Relaxed structures: Pd2Ge

One point defect at a time was put into Pd2Ge: Ge vacancy; Pd-on-Ge antisite; Pd vacancy. The perfect cell has 24 atoms. Its lattice was held, and the atoms relaxed.

A neutral Ge vacancy in Pd2Ge (I4/mmm), 24-atom cell, relaxed in r2SCAN:
{"group": "I4/mmm", "cell": {"a": 8.0, "c": 12.326}, "sites": [["Ge", "2b", 0, 0, 0.5], ["Ge", "4c", 0, 0.5, 0], ["Ge", "8f", 0.25, 0.25, 0.25], ["Pd", "16n", 0, 0.2462, 0.1228], ["Pd", "16n", 0, 0.2501, 0.375]]}

A neutral Ge vacancy in Pd2Ge (I4/mmm), 24-atom cell, relaxed in PBEsol:
{"group": "I4/mmm", "cell": {"a": 7.949, "c": 12.251}, "sites": [["Ge", "2b", 0, 0, 0.5], ["Ge", "4c", 0, 0.5, 0], ["Ge", "8f", 0.25, 0.25, 0.25], ["Pd", "16n", 0, 0.2451, 0.1218], ["Pd", "16n", 0, 0.2503, 0.3749]]}

A neutral Pd-on-Ge antisite in Pd2Ge (I4/mmm), 24-atom cell, relaxed in r2SCAN:
{"group": "Fmm2", "cell": {"a": 11.313, "b": 12.326, "c": 11.313}, "sites": [["Ge", "4a", 0, 0, 0.5019], ["Ge", "8b", 0.25, 0.25, 0.0043], ["Ge", "8c", 0, 0.2443, 0.2472], ["Ge", "8d", 0.2447, 0, 0.7548], ["Pd", "4a", 0, 0, 0.9901], ["Pd", "16e", 0.1234, 0.1246, 0.6256], ["Pd", "16e", 0.1249, 0.1218, 0.3772], ["Pd", "16e", 0.128, 0.1396, 0.8713], ["Pd", "16e", 0.1292, 0.1266, 0.1282]]}

A neutral Pd-on-Ge antisite in Pd2Ge (I4/mmm), 24-atom cell, relaxed in PBEsol:
{"group": "Fmm2", "cell": {"a": 11.242, "b": 12.251, "c": 11.242}, "sites": [["Ge", "4a", 0, 0, 0.5023], ["Ge", "8b", 0.25, 0.25, 0.0065], ["Ge", "8c", 0, 0.2415, 0.2451], ["Ge", "8d", 0.2417, 0, 0.7574], ["Pd", "4a", 0, 0, 0.9845], ["Pd", "16e", 0.1232, 0.1251, 0.6261], ["Pd", "16e", 0.1255, 0.1213, 0.3774], ["Pd", "16e", 0.1271, 0.1426, 0.8715], ["Pd", "16e", 0.1291, 0.1226, 0.1273]]}

A neutral Pd vacancy in Pd2Ge (I4/mmm), 24-atom cell, relaxed in r2SCAN:
{"group": "I-4m2", "cell": {"a": 8.0, "c": 12.326}, "sites": [["Ge", "8i", 0, 0.2458, 0.3721], ["Ge", "8i", 0, 0.2592, 0.8756], ["Pd", "2a", 0, 0, 0], ["Pd", "2b", 0, 0, 0.5], ["Pd", "2c", 0, 0.5, 0.25], ["Pd", "4e", 0, 0, 0.2446], ["Pd", "4f", 0, 0.5, 0.0072], ["Pd", "8g", 0.2495, 0.2495, 0.5], ["Pd", "8h", 0.2455, 0.2545, 0.75]]}

A neutral Pd vacancy in Pd2Ge (I4/mmm), 24-atom cell, relaxed in PBEsol:
{"group": "I-4m2", "cell": {"a": 7.949, "c": 12.251}, "sites": [["Ge", "8i", 0, 0.245, 0.3719], ["Ge", "8i", 0, 0.2613, 0.8753], ["Pd", "2a", 0, 0, 0], ["Pd", "2b", 0, 0, 0.5], ["Pd", "2c", 0, 0.5, 0.25], ["Pd", "4e", 0, 0, 0.2434], ["Pd", "4f", 0, 0.5, 0.0085], ["Pd", "8g", 0.2495, 0.2495, 0.5], ["Pd", "8h", 0.2459, 0.2541, 0.75]]}
